Relaxed structures: AsS

In AsS, every As atom was replaced by Zn, Pb or Bi. Each began in the structure of AsS, and the atoms and the lattice relaxed within its symmetry.

BiS (Fm-3m), unstable to distortion according to a learned potential, relaxed in PBE (Quantum ESPRESSO):
{"group": "Fm-3m", "cell": {"a": 5.944}, "sites": [["Bi", "4a", 0, 0, 0], ["S", "4b", 0, 0, 0.5]]}

ZnS (Fm-3m), held on the lattice of AsS, relaxed in PBE (Quantum ESPRESSO):
{"group": "Fm-3m", "cell": {"a": 5.361}, "sites": [["S", "4b", 0, 0, 0.5], ["Zn", "4a", 0, 0, 0]]}
